Relaxed structures: Ga2AlN3

A uniaxial stress strained Ga2AlN3 along [0001]. Positive strain is tensile. Indices refer to the conventional cell of the ordered crystal (P3m1). On the cubic axes of the simpler crystal in which Al and Ga aren't told apart, [0001] is of the type <111>. The atoms and the rest of the lattice relaxed, so that the only stress is the imposed one.

Ga2AlN3 (P3m1), relaxed in rVV10 (Quantum ESPRESSO):
{"group": "P3m1", "cell": {"a": 3.198, "c": 7.838}, "sites": [["Al", "1b", "1/3", "2/3", 0.3329], ["Ga", "1a", 0, 0, 0.0027], ["Ga", "1c", "2/3", "1/3", 0.6643], ["N", "1a", 0, 0, 0.2572], ["N", "1b", "1/3", "2/3", 0.5766], ["N", "1c", "2/3", "1/3", 0.9163]]}

Ga2AlN3 (P3m1), -1.5% uniaxial strain along [0001], relaxed in r2SCAN (VASP):
{"group": "P3m1", "cell": {"a": 3.162, "c": 7.611}, "sites": [["Al", "1b", "1/3", "2/3", 0.3323], ["Ga", "1a", 0, 0, 0.0018], ["Ga", "1c", "2/3", "1/3", 0.6632], ["N", "1a", 0, 0, 0.2577], ["N", "1b", "1/3", "2/3", 0.5778], ["N", "1c", "2/3", "1/3", 0.9172]]}

Ga2AlN3 (P3m1), -1.5% uniaxial strain along [0001], relaxed in PBEsol (VASP):
{"group": "P3m1", "cell": {"a": 3.161, "c": 7.603}, "sites": [["Al", "1b", "1/3", "2/3", 0.3321], ["Ga", "1a", 0, 0, 0.0014], ["Ga", "1c", "2/3", "1/3", 0.6634], ["N", "1a", 0, 0, 0.2571], ["N", "1b", "1/3", "2/3", 0.5787], ["N", "1c", "2/3", "1/3", 0.9173]]}

Ga2AlN3 (P3m1), -1.5% uniaxial strain along [0001], relaxed in rVV10 (Quantum ESPRESSO):
{"group": "P3m1", "cell": {"a": 3.206, "c": 7.72}, "sites": [["Al", "1b", "1/3", "2/3", 0.3322], ["Ga", "1a", 0, 0, 0.0019], ["Ga", "1c", "2/3", "1/3", 0.6634], ["N", "1a", 0, 0, 0.2579], ["N", "1b", "1/3", "2/3", 0.5775], ["N", "1c", "2/3", "1/3", 0.9171]]}

Ga2AlN3 (P3m1), +1.5% uniaxial strain along [0001], relaxed in r2SCAN (VASP):
{"group": "P3m1", "cell": {"a": 3.146, "c": 7.843}, "sites": [["Al", "1b", "1/3", "2/3", 0.3337], ["Ga", "1a", 0, 0, 0.0036], ["Ga", "1c", "2/3", "1/3", 0.665], ["N", "1a", 0, 0, 0.2562], ["N", "1b", "1/3", "2/3", 0.5759], ["N", "1c", "2/3", "1/3", 0.9156]]}

Ga2AlN3 (P3m1), +1.5% uniaxial strain along [0001], relaxed in PBEsol (VASP):
{"group": "P3m1", "cell": {"a": 3.144, "c": 7.834}, "sites": [["Al", "1b", "1/3", "2/3", 0.3337], ["Ga", "1a", 0, 0, 0.0032], ["Ga", "1c", "2/3", "1/3", 0.6653], ["N", "1a", 0, 0, 0.2553], ["N", "1b", "1/3", "2/3", 0.5769], ["N", "1c", "2/3", "1/3", 0.9156]]}

Ga2AlN3 (P3m1), +1.5% uniaxial strain along [0001], relaxed in rVV10 (Quantum ESPRESSO):
{"group": "P3m1", "cell": {"a": 3.191, "c": 7.955}, "sites": [["Al", "1b", "1/3", "2/3", 0.3335], ["Ga", "1a", 0, 0, 0.0034], ["Ga", "1c", "2/3", "1/3", 0.665], ["N", "1a", 0, 0, 0.2566], ["N", "1b", "1/3", "2/3", 0.5758], ["N", "1c", "2/3", "1/3", 0.9157]]}

Ga2AlN3 (P3m1), +3% uniaxial strain along [0001], relaxed in r2SCAN (VASP):
{"group": "P3m1", "cell": {"a": 3.139, "c": 7.958}, "sites": [["Al", "1b", "1/3", "2/3", 0.3343], ["Ga", "1a", 0, 0, 0.0042], ["Ga", "1c", "2/3", "1/3", 0.6656], ["N", "1a", 0, 0, 0.2557], ["N", "1b", "1/3", "2/3", 0.5752], ["N", "1c", "2/3", "1/3", 0.915]]}

Ga2AlN3 (P3m1), +3% uniaxial strain along [0001], relaxed in PBEsol (VASP):
{"group": "P3m1", "cell": {"a": 3.137, "c": 7.95}, "sites": [["Al", "1b", "1/3", "2/3", 0.3342], ["Ga", "1a", 0, 0, 0.0038], ["Ga", "1c", "2/3", "1/3", 0.666], ["N", "1a", 0, 0, 0.2547], ["N", "1b", "1/3", "2/3", 0.5762], ["N", "1c", "2/3", "1/3", 0.915]]}

Ga2AlN3 (P3m1), +3% uniaxial strain along [0001], relaxed in rVV10 (Quantum ESPRESSO):
{"group": "P3m1", "cell": {"a": 3.185, "c": 8.073}, "sites": [["Al", "1b", "1/3", "2/3", 0.334], ["Ga", "1a", 0, 0, 0.004], ["Ga", "1c", "2/3", "1/3", 0.6656], ["N", "1a", 0, 0, 0.2562], ["N", "1b", "1/3", "2/3", 0.5751], ["N", "1c", "2/3", "1/3", 0.9152]]}

Ga2AlN3 (P3m1), +3% uniaxial strain along [0001], other dimensions held, relaxed in r2SCAN (VASP):
{"group": "P3m1", "cell": {"a": 3.153, "c": 7.958}, "sites": [["Al", "1b", "1/3", "2/3", 0.3341], ["Ga", "1a", 0, 0, 0.004], ["Ga", "1c", "2/3", "1/3", 0.6653], ["N", "1a", 0, 0, 0.2559], ["N", "1b", "1/3", "2/3", 0.5755], ["N", "1c", "2/3", "1/3", 0.9152]]}

Ga2AlN3 (P3m1), +3% uniaxial strain along [0001], other dimensions held, relaxed in PBEsol (VASP):
{"group": "P3m1", "cell": {"a": 3.152, "c": 7.95}, "sites": [["Al", "1b", "1/3", "2/3", 0.3341], ["Ga", "1a", 0, 0, 0.0035], ["Ga", "1c", "2/3", "1/3", 0.6658], ["N", "1a", 0, 0, 0.255], ["N", "1b", "1/3", "2/3", 0.5764], ["N", "1c", "2/3", "1/3", 0.9153]]}

Ga2AlN3 (P3m1), +3% uniaxial strain along [0001], other dimensions held, relaxed in rVV10 (Quantum ESPRESSO):
{"group": "P3m1", "cell": {"a": 3.198, "c": 8.073}, "sites": [["Al", "1b", "1/3", "2/3", 0.3338], ["Ga", "1a", 0, 0, 0.0037], ["Ga", "1c", "2/3", "1/3", 0.6653], ["N", "1a", 0, 0, 0.2564], ["N", "1b", "1/3", "2/3", 0.5753], ["N", "1c", "2/3", "1/3", 0.9154]]}
